Relaxed structures: WMoAl10

One point defect at a time was put into WMoAl10: Mo-on-Al antisite (site 2 of 5); Al vacancy (site 3 of 5). The perfect cell has 48 atoms. Its lattice was held, and the atoms relaxed.

A neutral Mo-on-Al antisite (site 2 of 5) in WMoAl10 (P312), 48-atom cell, relaxed in PBEsol (VASP):
{"group": "P312", "cell": {"a": 9.756, "c": 8.83}, "sites": [["Al", "1b", 0, 0, 0.5], ["Al", "1d", "1/3", "2/3", 0.5], ["Al", "1e", "2/3", "1/3", 0], ["Al", "3j", 0.0001, 0.5001, 0], ["Al", "3j", 0.1671, 0.3342, 0], ["Al", "3k", 0.0011, 0.5006, 0.5], ["Al", "3k", 0.3311, 0.1656, 0.5], ["Al", "6l", 0.0006, 0.1696, 0.7523], ["Al", "6l", 0.1692, 0.4991, 0.7488], ["Al", "6l", 0.3332, 0.0004, 0.2524], ["Al", "6l", 0.4991, 0.1681, 0.7499], ["Mo", "1a", 0, 0, 0], ["Mo", "1f", "2/3", "1/3", 0.5], ["Mo", "3k", 0.166, 0.3319, 0.5], ["W", "1c", "1/3", "2/3", 0], ["W", "3j", 0.3369, 0.1685, 0]]}

A neutral Al vacancy (site 3 of 5) in WMoAl10 (P312), 48-atom cell, relaxed in PBEsol (VASP):
{"group": "P312", "cell": {"a": 9.756, "c": 8.83}, "sites": [["Al", "1a", 0, 0, 0], ["Al", "1c", "1/3", "2/3", 0], ["Al", "1d", "1/3", "2/3", 0.5], ["Al", "3j", 0.3361, 0.1681, 0], ["Al", "3j", 0.5007, 0.0015, 0], ["Al", "3k", 0.1662, 0.3325, 0.5], ["Al", "3k", 0.3463, 0.1731, 0.5], ["Al", "6l", 0.0016, 0.3356, 0.2511], ["Al", "6l", 0.1665, 0.4982, 0.7499], ["Al", "6l", 0.167, 0.0002, 0.7489], ["Al", "6l", 0.5062, 0.1695, 0.7421], ["Mo", "1b", 0, 0, 0.5], ["Mo", "3k", 0.0106, 0.5053, 0.5], ["W", "1e", "2/3", "1/3", 0], ["W", "3j", 0.1665, 0.3331, 0]]}
